Relaxed structures: HfZr2N3

One point defect at a time was put into HfZr2N3: N vacancy (site 3 of 3); Hf vacancy; C interstitial. The perfect cell has 36 atoms. Its lattice was held, and the atoms relaxed.

HfZr2N3 (P-3m1), relaxed in PBE (VASP):
{"group": "P-3m1", "cell": {"a": 3.233, "c": 15.886}, "sites": [["Hf", "2d", "1/3", "2/3", 0.3342], ["N", "2c", 0, 0, 0.2542], ["N", "2d", "1/3", "2/3", 0.0834], ["N", "2d", "1/3", "2/3", 0.5871], ["Zr", "1a", 0, 0, 0], ["Zr", "1b", 0, 0, 0.5], ["Zr", "2d", "1/3", "2/3", 0.833]]}

A neutral N vacancy (site 3 of 3) in HfZr2N3 (P-3m1), 36-atom cell, relaxed in PBE (VASP):
{"group": "P31m", "cell": {"a": 5.6, "c": 15.886}, "sites": [["Hf", "1a", 0, 0, 0.667], ["Hf", "2b", "1/3", "2/3", 0.6663], ["Hf", "3c", 0, 0.6663, 0.3351], ["N", "1a", 0, 0, 0.4128], ["N", "2b", "1/3", "2/3", 0.4128], ["N", "2b", "1/3", "2/3", 0.9169], ["N", "3c", 0, 0.3313, 0.2542], ["N", "3c", 0, 0.3328, 0.7452], ["N", "3c", 0, 0.6683, 0.5866], ["N", "3c", 0, 0.6685, 0.0842], ["Zr", "1a", 0, 0, 0.1655], ["Zr", "2b", "1/3", "2/3", 0.1663], ["Zr", "3c", 0, 0.3337, 0.499], ["Zr", "3c", 0, 0.3445, 0.0019], ["Zr", "3c", 0, 0.6557, 0.8317]]}

A neutral Hf vacancy in HfZr2N3 (P-3m1), 36-atom cell, relaxed in PBE (VASP):
{"group": "P31m", "cell": {"a": 5.6, "c": 15.886}, "sites": [["Hf", "2b", "1/3", "2/3", 0.6656], ["Hf", "3c", 0, 0.6695, 0.3349], ["N", "1a", 0, 0, 0.4132], ["N", "1a", 0, 0, 0.9162], ["N", "2b", "1/3", "2/3", 0.4156], ["N", "2b", "1/3", "2/3", 0.9138], ["N", "3c", 0, 0.3341, 0.2547], ["N", "3c", 0, 0.351, 0.7498], ["N", "3c", 0, 0.6501, 0.5829], ["N", "3c", 0, 0.666, 0.0832], ["Zr", "1a", 0, 0, 0.1667], ["Zr", "2b", "1/3", "2/3", 0.167], ["Zr", "3c", 0, 0.3195, 0.5031], ["Zr", "3c", 0, 0.3317, 0.9993], ["Zr", "3c", 0, 0.6767, 0.8301]]}

A neutral C interstitial in HfZr2N3 (P-3m1), 36-atom cell, relaxed in PBE (VASP):
37
Lattice="4.8501 -2.8002 0 -4.8501 -2.8002 0 0 0 -15.8859" pbc="T T T"
N -2.756 -2.143 -14.952
N 3.179 -1.902 -14.55
N 0.003 -1.803 -14.55
C 1.171 -4.41 -14.213
Zr -3.342 -3.664 -13.199
Zr 3.119 -3.674 -13.199
Zr -0.244 -3.592 -13.093
N 4.705 -2.756 -11.782
N 1.506 -2.697 -11.782
N -1.774 -2.709 -11.749
Hf 1.506 -4.603 -10.529
Hf -0.114 -1.799 -10.51
Hf 3.118 -1.802 -10.51
N -0.078 -3.689 -9.271
N 3.156 -3.688 -9.282
N 1.539 -0.889 -9.282
Zr -1.654 -2.779 -7.914
Zr 1.585 -2.782 -7.925
Zr 4.818 -2.782 -7.925
N -3.227 -1.87 -6.566
N 0.007 -1.87 -6.565
N 3.24 -1.872 -6.565
Hf -3.198 -3.752 -5.323
Hf 0.038 -3.756 -5.338
Hf -1.583 -0.955 -5.323
N -1.546 -2.841 -4.076
N 1.688 -2.839 -4.067
N 0.069 -0.042 -4.067
Zr -1.495 -4.732 -2.717
Zr -3.131 -1.926 -2.696
Zr 0.117 -1.94 -2.717
N 0.191 -3.844 -1.441
N -1.479 -0.976 -1.386
N 1.723 -1.031 -1.386
Zr -1.346 -2.957 -0.188
Zr 1.712 -2.853 -0.019
Zr 0.094 -0.056 -0.019
